Relaxed structures: TiVC

One point defect at a time was put into TiVC: C vacancy (next to 2 Ti and 4 V); C vacancy (next to 4 Ti and 2 V). The perfect cell has 30 atoms. Its lattice was held, and the atoms relaxed.

TiVC (I-4m2), relaxed in PBEsol:
{"group": "I-4m2", "cell": {"a": 4.102, "c": 8.529}, "sites": [["C", "2a", 0, 0, 0], ["C", "2c", 0, 0.5, 0.25], ["Ti", "4f", 0, 0.5, 0.0103], ["V", "4e", 0, 0, 0.2318]]}

TiVC (I-4m2), relaxed in r2SCAN+D3(BJ)-ATM:
{"group": "I-4m2", "cell": {"a": 4.115, "c": 8.574}, "sites": [["C", "2a", 0, 0, 0], ["C", "2c", 0, 0.5, 0.25], ["Ti", "4f", 0, 0.5, 0.0107], ["V", "4e", 0, 0, 0.2315]]}

A neutral C vacancy (next to 2 Ti and 4 V) in TiVC (I-4m2), 30-atom cell, relaxed in r2SCAN:
{"group": "I-4", "cell": {"a": 9.226, "c": 8.613}, "sites": [["C", "2b", 0, 0, 0.5], ["C", "8g", 0.0947, 0.7973, 0.7508], ["C", "8g", 0.1004, 0.3011, 0.0055], ["Ti", "4f", 0, 0.5, 0.0361], ["Ti", "8g", 0.0867, 0.7938, 0.5071], ["Ti", "8g", 0.1026, 0.7947, 0.9928], ["V", "4e", 0, 0, 0.2681], ["V", "8g", 0.0973, 0.3073, 0.7753], ["V", "8g", 0.1119, 0.2928, 0.2363]]}

A neutral C vacancy (next to 2 Ti and 4 V) in TiVC (I-4m2), 30-atom cell, relaxed in PBEsol:
{"group": "I-4", "cell": {"a": 9.173, "c": 8.529}, "sites": [["C", "2b", 0, 0, 0.5], ["C", "8g", 0.0955, 0.7978, 0.7504], ["C", "8g", 0.1002, 0.3009, 0.0055], ["Ti", "4f", 0, 0.5, 0.0313], ["Ti", "8g", 0.0887, 0.7945, 0.5065], ["Ti", "8g", 0.1022, 0.7958, 0.9929], ["V", "4e", 0, 0, 0.2671], ["V", "8g", 0.0975, 0.3064, 0.7736], ["V", "8g", 0.1097, 0.293, 0.2371]]}

A neutral C vacancy (next to 2 Ti and 4 V) in TiVC (I-4m2), 30-atom cell, relaxed in r2SCAN+D3(BJ)-ATM:
{"group": "I-4", "cell": {"a": 9.201, "c": 8.574}, "sites": [["C", "2b", 0, 0, 0.5], ["C", "8g", 0.095, 0.7975, 0.7507], ["C", "8g", 0.1004, 0.301, 0.0055], ["Ti", "4f", 0, 0.5, 0.0351], ["Ti", "8g", 0.0867, 0.7938, 0.5064], ["Ti", "8g", 0.1026, 0.7948, 0.9934], ["V", "4e", 0, 0, 0.2674], ["V", "8g", 0.0972, 0.3074, 0.7747], ["V", "8g", 0.112, 0.2934, 0.2369]]}

A neutral C vacancy (next to 4 Ti and 2 V) in TiVC (I-4m2), 30-atom cell, relaxed in r2SCAN:
{"group": "I-4", "cell": {"a": 9.226, "c": 8.613}, "sites": [["C", "2d", 0, 0.5, 0.75], ["C", "8g", 0.0966, 0.8015, 0.2468], ["C", "8g", 0.1037, 0.3017, 0.5011], ["Ti", "4f", 0, 0.5, 0.5111], ["Ti", "8g", 0.0986, 0.8048, 0.0063], ["Ti", "8g", 0.099, 0.7982, 0.4888], ["V", "4e", 0, 0, 0.248], ["V", "8g", 0.0948, 0.2953, 0.733], ["V", "8g", 0.1044, 0.2996, 0.2697]]}

A neutral C vacancy (next to 4 Ti and 2 V) in TiVC (I-4m2), 30-atom cell, relaxed in PBEsol:
{"group": "I-4", "cell": {"a": 9.173, "c": 8.529}, "sites": [["C", "2d", 0, 0.5, 0.75], ["C", "8g", 0.0969, 0.8014, 0.2465], ["C", "8g", 0.1037, 0.3016, 0.5011], ["Ti", "4f", 0, 0.5, 0.5099], ["Ti", "8g", 0.0985, 0.8048, 0.0052], ["Ti", "8g", 0.0992, 0.7978, 0.4894], ["V", "4e", 0, 0, 0.2485], ["V", "8g", 0.0956, 0.2959, 0.7336], ["V", "8g", 0.104, 0.2995, 0.2689]]}

A neutral C vacancy (next to 4 Ti and 2 V) in TiVC (I-4m2), 30-atom cell, relaxed in r2SCAN+D3(BJ)-ATM:
{"group": "I-4", "cell": {"a": 9.201, "c": 8.574}, "sites": [["C", "2d", 0, 0.5, 0.75], ["C", "8g", 0.0965, 0.8015, 0.2466], ["C", "8g", 0.1039, 0.3017, 0.5012], ["Ti", "4f", 0, 0.5, 0.5104], ["Ti", "8g", 0.0985, 0.805, 0.0055], ["Ti", "8g", 0.0989, 0.7982, 0.4893], ["V", "4e", 0, 0, 0.2481], ["V", "8g", 0.0947, 0.2952, 0.7336], ["V", "8g", 0.1045, 0.2997, 0.2692]]}
